Relaxed structures: Be2Zn3Se2Te3

In Be2Zn3Se2Te3, one Te atom in 9 (site 2 of 3) was replaced by P, Sb or Bi. All runs used one cell of 30 atoms, in which the atoms and the lattice relaxed.

Be2Zn3Se2Te3 (Cm), relaxed in r2SCAN:
{"group": "Cm", "cell": {"a": 7.057, "b": 4.075, "c": 16.795, "beta": 98.06}, "sites": [["Be", "2a", 0.2984, 0, 0.895], ["Be", "2a", 0.4074, 0.5, 0.7222], ["Se", "2a", 0.3425, 0, 0.0278], ["Se", "2a", 0.4522, 0.5, 0.8561], ["Te", "2a", 0.0577, 0.5, 0.6735], ["Te", "2a", 0.1511, 0, 0.4533], ["Te", "2a", 0.2446, 0.5, 0.2337], ["Zn", "2a", 0.0055, 0.5, 0.5162], ["Zn", "2a", 0.0989, 0, 0.2964], ["Zn", "2a", 0.1918, 0.5, 0.0758]]}

P substituting for Te (site 2 of 3) in Be2Zn3Se2Te3 (Cm), 1 in 9, relaxed in r2SCAN:
30
Lattice="6.0154 3.473 0.0017 6.0173 -3.4763 0.0008 -2.0086 -1.1597 -16.6166" pbc="T T T"
Se 4.002 -2.323 -16.164
Se 2.01 1.152 -16.161
Se 6.013 1.163 -16.161
Zn 6.014 -3.467 -15.342
Zn 4.017 -0.009 -15.342
Zn 8.009 -0.009 -15.341
Te 6.013 -3.413 -12.705
Te 4.063 -0.036 -12.705
Te 7.962 -0.036 -12.704
Zn 2.001 -1.161 -11.636
Zn 4.005 2.312 -11.635
Zn 6.012 -1.163 -11.323
Te 2.005 -1.16 -9.054
Te 4.009 2.315 -9.053
P 6.016 -1.16 -9.038
Zn 4.205 -2.206 -8.117
Zn 7.821 -2.208 -8.116
Zn 6.011 0.927 -8.116
Te 4.018 -2.314 -5.483
Te 8.019 -2.314 -5.482
Te 6.018 1.151 -5.482
Be 6.018 -3.473 -4.653
Be 4.014 -0.002 -4.653
Be 8.02 -0.003 -4.649
Se -0.001 -0.004 -2.417
Se 4.007 0 -2.416
Se 8.024 -0.001 -2.41
Be 2.006 -1.156 -1.77
Be 6.014 -1.162 -1.772
Be 4.013 2.314 -1.769

P substituting for Te (site 2 of 3) in Be2Zn3Se2Te3 (Cm), 1 in 9, relaxed in PBE:
30
Lattice="6.0549 3.4958 0.0015 6.0571 -3.4996 0.0007 -2.0214 -1.167 -16.7541" pbc="T T T"
Se 4.029 -2.338 -16.324
Se 2.024 1.16 -16.321
Se 6.054 1.172 -16.32
Zn 6.054 -3.489 -15.483
Zn 4.045 -0.009 -15.483
Zn 8.062 -0.01 -15.482
Te 6.054 -3.428 -12.818
Te 4.098 -0.04 -12.818
Te 8.008 -0.041 -12.817
Zn 2.014 -1.169 -11.732
Zn 4.032 2.328 -11.731
Zn 6.052 -1.17 -11.395
Te 2.018 -1.167 -9.124
P 6.056 -1.168 -9.093
Te 4.036 2.33 -9.123
Zn 4.231 -2.222 -8.166
Zn 7.875 -2.224 -8.165
Zn 6.051 0.935 -8.165
Te 4.043 -2.33 -5.506
Te 8.072 -2.331 -5.505
Te 6.057 1.16 -5.505
Be 6.057 -3.496 -4.685
Be 4.041 -0.003 -4.685
Be 8.072 -0.004 -4.681
Se -0.001 -0.004 -2.443
Se 4.033 0 -2.442
Se 8.077 -0.001 -2.436
Be 2.019 -1.163 -1.798
Be 6.053 -1.17 -1.801
Be 4.039 2.329 -1.797

Sb substituting for Te (site 2 of 3) in Be2Zn3Se2Te3 (Cm), 1 in 9, spin-polarized, relaxed in r2SCAN:
30
Lattice="6.0749 3.5074 0.0009 6.0773 -3.5115 0.0005 -2.0269 -1.1702 -16.7404" pbc="T T T"
Se 4.054 -2.34 -16.287
Se 8.098 -2.341 -16.288
Se 6.075 1.163 -16.288
Zn -0.001 -0.007 -15.476
Zn 4.044 0.001 -15.476
Zn 8.105 -0.001 -15.475
Te 6.076 -3.506 -12.852
Te 4.055 -0.005 -12.852
Te 8.093 -0.008 -12.852
Zn 2.024 -1.172 -11.791
Zn 4.047 2.337 -11.79
Zn 6.073 -1.174 -11.744
Te 2.026 -1.175 -9.162
Sb 6.077 -1.172 -9.198
Te 10.124 -1.171 -9.161
Zn 4.096 -2.315 -8.063
Zn 8.049 -2.321 -8.067
Zn 6.068 1.111 -8.067
Te 4.048 -2.343 -5.451
Te 2.032 1.166 -5.454
Te 6.077 1.176 -5.454
Be 6.079 -3.507 -4.633
Be 4.055 -0.002 -4.633
Be 8.098 -0.005 -4.635
Se 6.077 -3.51 -2.406
Se 4.052 -0.002 -2.406
Se 8.1 -0.004 -2.408
Be 2.026 -1.171 -1.758
Be 6.078 -1.171 -1.756
Be 10.127 -1.172 -1.757

Sb substituting for Te (site 2 of 3) in Be2Zn3Se2Te3 (Cm), 1 in 9, spin-polarized, relaxed in PBE:
30
Lattice="6.1177 3.5321 0.0009 6.12 -3.536 0.0005 -2.0411 -1.1784 -16.8811" pbc="T T T"
Se 4.083 -2.356 -16.448
Se 8.155 -2.357 -16.449
Se 6.118 1.172 -16.449
Zn -0.001 -0.007 -15.618
Zn 4.072 0.002 -15.617
Zn 8.163 0 -15.617
Te 6.119 -3.528 -12.968
Te 4.085 -0.006 -12.968
Te 8.149 -0.008 -12.967
Zn 2.038 -1.18 -11.891
Zn 4.076 2.354 -11.89
Zn 6.116 -1.182 -11.839
Sb 6.119 -1.18 -9.268
Te 2.04 -1.182 -9.234
Te 10.195 -1.179 -9.233
Zn 4.126 -2.331 -8.112
Zn 8.106 -2.336 -8.116
Zn 6.112 1.118 -8.116
Te 4.076 -2.36 -5.473
Te 2.047 1.174 -5.475
Te 6.119 1.184 -5.474
Be 6.121 -3.532 -4.663
Be 4.084 -0.002 -4.663
Be 8.155 -0.005 -4.666
Se 6.119 -3.534 -2.43
Se 4.08 -0.003 -2.43
Se 8.156 -0.004 -2.432
Be 2.04 -1.179 -1.785
Be 6.121 -1.179 -1.783
Be 10.198 -1.181 -1.784

Bi substituting for Te (site 2 of 3) in Be2Zn3Se2Te3 (Cm), 1 in 9, spin-polarized, relaxed in r2SCAN:
30
Lattice="6.0857 3.5136 0.0007 6.0881 -3.5177 0.0004 -2.03 -1.172 -16.7929" pbc="T T T"
Se 4.066 -2.341 -16.341
Se 8.109 -2.342 -16.343
Se 6.086 1.161 -16.343
Zn -0.001 -0.014 -15.534
Zn 4.046 0.005 -15.534
Zn 8.126 0.003 -15.534
Te -0.001 -0.013 -12.91
Te 4.046 0.004 -12.909
Te 8.124 0.002 -12.909
Zn 6.084 -1.176 -11.877
Zn 2.028 -1.174 -11.83
Zn 10.143 -1.176 -11.83
Bi 6.087 -1.174 -9.259
Te 2.03 -1.178 -9.19
Te 10.141 -1.172 -9.189
Zn 4.068 -2.34 -8.058
Zn 8.1 -2.346 -8.064
Zn 6.078 1.155 -8.064
Te 2.038 1.167 -5.452
Te 6.087 1.18 -5.452
Te 4.054 -2.348 -5.449
Be 6.09 -3.514 -4.633
Be 4.062 -0.002 -4.633
Be 8.113 -0.005 -4.637
Se 6.088 -3.514 -2.406
Se 4.061 -0.003 -2.406
Se 8.113 -0.004 -2.411
Be 2.03 -1.175 -1.76
Be 6.091 -1.172 -1.757
Be 10.144 -1.174 -1.759

Bi substituting for Te (site 2 of 3) in Be2Zn3Se2Te3 (Cm), 1 in 9, spin-polarized, relaxed in PBE:
30
Lattice="6.1294 3.5388 0.0006 6.1319 -3.5432 0.0003 -2.0445 -1.1804 -16.938" pbc="T T T"
Se 4.096 -2.358 -16.506
Se 8.167 -2.359 -16.509
Se 6.13 1.169 -16.509
Zn 0 -0.015 -15.681
Zn 4.074 0.006 -15.681
Zn 8.186 0.004 -15.68
Te 0 -0.013 -13.03
Te 4.075 0.005 -13.03
Te 8.183 0.002 -13.03
Zn 6.128 -1.184 -11.983
Zn 2.043 -1.183 -11.932
Zn 10.217 -1.184 -11.932
Te 2.045 -1.187 -9.265
Bi 6.132 -1.182 -9.332
Te 10.214 -1.18 -9.264
Zn 4.097 -2.357 -8.107
Zn 8.159 -2.364 -8.113
Zn 6.122 1.164 -8.113
Te 4.083 -2.365 -5.47
Te 2.052 1.175 -5.473
Te 6.131 1.189 -5.473
Be 6.134 -3.54 -4.663
Be 4.091 -0.002 -4.663
Be 8.171 -0.005 -4.668
Se 6.132 -3.54 -2.43
Se 4.09 -0.003 -2.43
Se 8.171 -0.005 -2.435
Be 2.044 -1.184 -1.787
Be 6.134 -1.181 -1.784
Be 10.216 -1.182 -1.786
